TaTiCo6 (P-6m2)

This crystal was modelled from TaNbCo6 (P-6m2; itself made from NbCo3 by substitution) by replacing Nb by Ti.

VASP relaxed the cell in PBEsol, with PBE PAW potentials (Ti_sv, Co, Ta_pv), a 450 eV cutoff, Gaussian smearing of 0.1 eV. A copy was also relaxed with the machine-learned potential MACE-MPA-0, r2SCAN (GPAW) and PW91 (GPAW).

Computing times, on virtual CPUs of a shared server
Method | k-points | One run
PBEsol (VASP) | 8×8×9 | not given
PW91 (GPAW) | 8×8×9 | 82 s on 4 CPUs
r2SCAN (GPAW) | 8×8×9 | 2.6 min on 8 CPUs
MACE-MPA-0 | n/a | under 1 s on 1 CPU
One run is the wall time to compute the 8-atom cell from scratch, at fixed geometry with those k-points, plus any analysis of its bands, orbitals and charges, which differs between methods.

The density of states is a broadened average over interpolated bands, and can be 20% or more from the value at the Fermi level itself. The properties listed below are for a state with no moment on Co.

{"space_group": "P-6m2 (No. 187)", "abc_angstrom": [5.061, 5.061, 4.067], "angles": [90, 90, 120], "sites": [["Co", "3k", 0.3199, 0.16, 0.5], ["Co", "3j", 0.1573, 0.3147, 0], ["Ti", "1e", 0.6667, 0.3333, 0], ["Ta", "1d", 0.3333, 0.6667, 0.5]]}

Property | Method and value
Formation energy (eV/atom) | PBEsol gives −0.263, MACE-MPA-0 gives −0.221, r2SCAN gives −0.061, PW91 gives −0.237
Volume per atom (Å³) | PBEsol gives 11.28, MACE-MPA-0 gives 12.07, r2SCAN gives 11.50, PW91 gives 11.80
Bulk modulus (GPa) | MACE-MPA-0 gives 206
Density of states at E_F (states/eV per atom) | PBEsol gives 1.17, r2SCAN gives 0.84, PW91 gives 1.18

It has no band gap in PBEsol, and the states at the Fermi level are mainly Co d.

At 0 K, MACE-MPA-0 finds no imaginary vibration in a supercell of 64 atoms.